Relaxed structures: RbMgF3

In RbMgF3, every Rb atom was replaced by Na, K or Cs. Each began in the structure of RbMgF3, and the atoms and the lattice relaxed within its symmetry.

RbMgF3 (Pm-3m), relaxed in PBE+D3(BJ) (CP2K):
{"group": "Pm-3m", "cell": {"a": 4.1}, "sites": [["F", "3c", 0, 0.5, 0.5], ["Mg", "1b", 0.5, 0.5, 0.5], ["Rb", "1a", 0, 0, 0]]}

NaMgF3 (Pm-3m), unstable to distortion according to a learned potential, relaxed in PBE (VASP):
{"group": "Pm-3m", "cell": {"a": 3.944}, "sites": [["F", "3c", 0, 0.5, 0.5], ["Mg", "1b", 0.5, 0.5, 0.5], ["Na", "1a", 0, 0, 0]]}

NaMgF3 (Pm-3m), unstable to distortion according to a learned potential, relaxed in PBE+D3(BJ) (CP2K):
{"group": "Pm-3m", "cell": {"a": 3.925}, "sites": [["F", "3c", 0, 0.5, 0.5], ["Mg", "1b", 0.5, 0.5, 0.5], ["Na", "1a", 0, 0, 0]]}

KMgF3 (Pm-3m), relaxed in PBE (VASP):
{"group": "Pm-3m", "cell": {"a": 4.046}, "sites": [["F", "3c", 0, 0.5, 0.5], ["K", "1a", 0, 0, 0], ["Mg", "1b", 0.5, 0.5, 0.5]]}

KMgF3 (Pm-3m), relaxed in PBE+D3(BJ) (CP2K):
{"group": "Pm-3m", "cell": {"a": 4.019}, "sites": [["F", "3c", 0, 0.5, 0.5], ["K", "1a", 0, 0, 0], ["Mg", "1b", 0.5, 0.5, 0.5]]}

CsMgF3 (Pm-3m), relaxed in PBE (VASP):
{"group": "Pm-3m", "cell": {"a": 4.247}, "sites": [["Cs", "1a", 0, 0, 0], ["F", "3c", 0, 0.5, 0.5], ["Mg", "1b", 0.5, 0.5, 0.5]]}

CsMgF3 (Pm-3m), relaxed in PBE+D3(BJ) (CP2K):
{"group": "Pm-3m", "cell": {"a": 4.229}, "sites": [["Cs", "1a", 0, 0, 0], ["F", "3c", 0, 0.5, 0.5], ["Mg", "1b", 0.5, 0.5, 0.5]]}

CsMgF3 (Pm-3m), held on the lattice of RbMgF3, relaxed in PBE (VASP):
{"group": "Pm-3m", "cell": {"a": 4.122}, "sites": [["Cs", "1a", 0, 0, 0], ["F", "3c", 0, 0.5, 0.5], ["Mg", "1b", 0.5, 0.5, 0.5]]}

CsMgF3 (Pm-3m), held on the lattice of RbMgF3, relaxed in PBEsol (GPAW):
{"group": "Pm-3m", "cell": {"a": 4.063}, "sites": [["Cs", "1a", 0, 0, 0], ["F", "3c", 0, 0.5, 0.5], ["Mg", "1b", 0.5, 0.5, 0.5]]}

CsMgF3 (Pm-3m), held on the lattice of RbMgF3, relaxed in r2SCAN (GPAW):
{"group": "Pm-3m", "cell": {"a": 4.064}, "sites": [["Cs", "1a", 0, 0, 0], ["F", "3c", 0, 0.5, 0.5], ["Mg", "1b", 0.5, 0.5, 0.5]]}

CsMgF3 (Pm-3m), held on the lattice of RbMgF3, relaxed in PBE+D3(BJ) (CP2K):
{"group": "Pm-3m", "cell": {"a": 4.1}, "sites": [["Cs", "1a", 0, 0, 0], ["F", "3c", 0, 0.5, 0.5], ["Mg", "1b", 0.5, 0.5, 0.5]]}
